Relaxed structures: Pd2Si

In Pd2Si, one Pd atom in 18 (4-fold site) was replaced by Ca, Sc or Rh. All runs used one cell of 27 atoms, in which the atoms and the lattice relaxed.

Ca substituting for Pd (4-fold site) in Pd2Si (P31m), 1 in 18, relaxed in r2SCAN:
27
Lattice="6.4845 -0.2572 3.4769 -3.4896 6.0442 3.5178 -3.0195 -5.7444 3.4769" pbc="T T T"
Pd -0.741 -1.588 1.718
Pd 1.746 -0.153 1.718
Ca -0.936 1.621 1.685
Pd -2.153 3.729 3.359
Pd -1.423 -3.679 3.496
Pd 3.897 -0.607 3.496
Pd -2.461 -0.209 3.466
Pd 1.412 2.027 3.466
Pd 1.408 -2.439 3.575
Si 0.164 -0.285 3.587
Pd -0.946 1.638 4.974
Si -3.266 2.226 5.137
Si -0.295 3.941 5.137
Si 0.196 -3.893 5.376
Si 3.274 -2.116 5.376
Pd -0.871 -1.528 5.382
Si -3.235 -1.358 5.44
Pd 1.759 -0.01 5.382
Si 2.793 2.123 5.44
Pd 2.544 -4.406 5.468
Si -0.148 0.257 6.904
Pd -2.57 0.47 6.924
Pd 0.878 2.461 6.924
Pd 1.34 -2.321 7.069
Pd -0.96 -1.375 8.509
Pd 1.671 0.144 8.509
Si 0.08 -0.139 10.334

Ca substituting for Pd (4-fold site) in Pd2Si (P31m), 1 in 18, relaxed in PBEsol:
27
Lattice="6.5926 -0.0723 3.3536 -3.3857 5.8643 3.3991 -3.2337 -5.7455 3.3536" pbc="T T T"
Ca -0.907 1.57 1.523
Pd -0.789 -1.571 1.648
Pd 1.755 -0.102 1.648
Pd -2.053 3.556 3.22
Pd -2.52 -0.012 3.285
Pd 1.27 2.176 3.285
Pd -1.654 -3.588 3.383
Pd 1.376 -2.383 3.424
Pd 3.935 -0.362 3.383
Si 0.132 -0.228 3.431
Pd -0.905 1.568 4.867
Si -3.265 2.063 4.961
Si -0.154 3.859 4.961
Si -3.233 -1.525 5.223
Pd -0.884 -1.507 5.152
Pd 1.747 0.012 5.152
Si 2.938 2.037 5.223
Pd 2.464 -4.267 5.265
Si 0.06 -3.875 5.266
Si 3.326 -1.989 5.266
Si -0.121 0.21 6.736
Pd -2.603 0.376 6.733
Pd 0.976 2.442 6.733
Pd 1.275 -2.209 6.82
Pd -1.022 -1.459 8.257
Pd 1.775 0.156 8.257
Si 0.106 -0.183 9.935

Sc substituting for Pd (4-fold site) in Pd2Si (P31m), 1 in 18, relaxed in r2SCAN:
27
Lattice="6.6549 0.0079 3.3731 -3.3254 5.7598 3.3818 -3.3343 -5.7594 3.3731" pbc="T T T"
Sc -0.873 1.512 1.519
Pd -0.815 -1.587 1.663
Pd 1.782 -0.088 1.663
Pd -2.557 0.076 3.229
Pd 1.213 2.252 3.229
Pd -1.976 3.422 3.206
Si -3.181 5.51 3.237
Pd 1.362 -2.359 3.442
Si 0.121 -0.21 3.41
Pd -1.886 -3.517 3.476
Pd 3.989 -0.125 3.476
Pd -0.867 1.501 4.898
Pd -4.814 0.112 4.964
Si -3.253 1.947 4.983
Si -0.06 3.791 4.983
Pd 2.31 4.226 4.964
Si -3.234 -1.675 5.082
Si 3.068 1.963 5.082
Si -0.005 -3.86 5.243
Si 3.345 -1.926 5.243
Pd -0.862 -1.494 5.162
Pd 1.725 -0.001 5.162
Pd 2.437 -4.222 5.321
Si -0.097 0.167 6.807
Pd -2.595 0.289 6.759
Pd 1.047 2.392 6.759
Pd 1.294 -2.241 6.891

Sc substituting for Pd (4-fold site) in Pd2Si (P31m), 1 in 18, relaxed in PBEsol:
27
Lattice="6.6459 0.0093 3.3186 -3.3218 5.7536 3.3312 -3.331 -5.7509 3.3186" pbc="T T T"
Sc -0.874 1.514 1.499
Pd -0.82 -1.582 1.631
Pd 1.78 -0.081 1.631
Pd -2.542 0.061 3.186
Pd 1.218 2.232 3.186
Pd -1.983 3.435 3.155
Pd -1.886 -3.515 3.407
Pd 1.356 -2.348 3.383
Si 0.115 -0.199 3.358
Pd 3.987 -0.124 3.407
Pd -0.875 1.515 4.821
Pd -4.793 0.116 4.886
Si -3.256 1.955 4.899
Si -0.065 3.797 4.899
Pd 2.296 4.209 4.886
Si -3.234 -1.687 5.012
Si 3.078 1.958 5.012
Pd -0.865 -1.502 5.084
Pd 1.733 -0.002 5.084
Pd 2.423 -4.197 5.235
Si -0.007 -3.851 5.157
Si 3.339 -1.92 5.157
Si -0.093 0.162 6.705
Pd -2.588 0.274 6.658
Pd 1.057 2.378 6.658
Pd 1.285 -2.225 6.791
Si 0.129 -0.223 9.818

Rh substituting for Pd (4-fold site) in Pd2Si (P31m), 1 in 18, relaxed in r2SCAN:
27
Lattice="6.4337 -0.0003 3.5386 -3.2166 5.5713 3.5377 -3.2166 -5.5718 3.5386" pbc="T T T"
Si -0.023 0.04 0.036
Pd -0.876 -1.468 1.782
Pd 1.709 0.025 1.782
Rh -0.849 1.471 1.768
Pd -1.946 -3.383 3.514
Pd 1.255 -2.174 3.525
Pd 3.903 -0.006 3.514
Si -0.042 0.073 3.511
Pd -2.569 0.027 3.558
Pd 1.261 2.238 3.558
Pd -1.952 3.38 3.609
Pd 2.369 -4.104 5.267
Si 0.001 -3.699 5.273
Si -3.233 -1.918 5.305
Si 3.203 -1.85 5.273
Pd -0.86 -1.461 5.271
Pd -4.738 -0.039 5.334
Pd 1.695 0.015 5.271
Si -3.23 1.848 5.331
Si 3.278 1.841 5.305
Si 0.015 3.721 5.331
Pd 2.402 4.083 5.334
Pd -0.851 1.474 5.352
Pd 1.266 -2.193 7.023
Pd -2.529 -0.071 7.085
Si 0.02 -0.035 7.074
Pd 1.326 2.155 7.085

Rh substituting for Pd (4-fold site) in Pd2Si (P31m), 1 in 18, relaxed in PBEsol:
27
Lattice="6.4285 0.0003 3.4839 -3.2139 5.5666 3.4836 -3.2145 -5.5671 3.4839" pbc="T T T"
Si -0.022 0.038 0.031
Rh -0.849 1.47 1.744
Pd -0.874 -1.469 1.751
Pd 1.709 0.023 1.751
Pd -1.955 -3.374 3.46
Pd 1.254 -2.173 3.469
Pd -2.565 0.019 3.504
Pd 3.9 0.006 3.46
Si -0.036 0.063 3.46
Pd 1.266 2.231 3.504
Pd -1.949 3.376 3.548
Pd 2.365 -4.096 5.184
Si -0.001 -3.699 5.196
Si -3.232 -1.911 5.224
Si 3.204 -1.849 5.196
Pd -0.859 -1.465 5.192
Pd 1.698 0.012 5.192
Si 3.271 1.843 5.224
Pd -4.733 -0.034 5.252
Pd -0.851 1.474 5.266
Si -3.225 1.847 5.252
Si 0.013 3.717 5.252
Pd 2.396 4.082 5.252
Pd 1.265 -2.192 6.92
Pd -2.528 -0.065 6.972
Si 0.019 -0.033 6.963
Pd 1.321 2.157 6.972
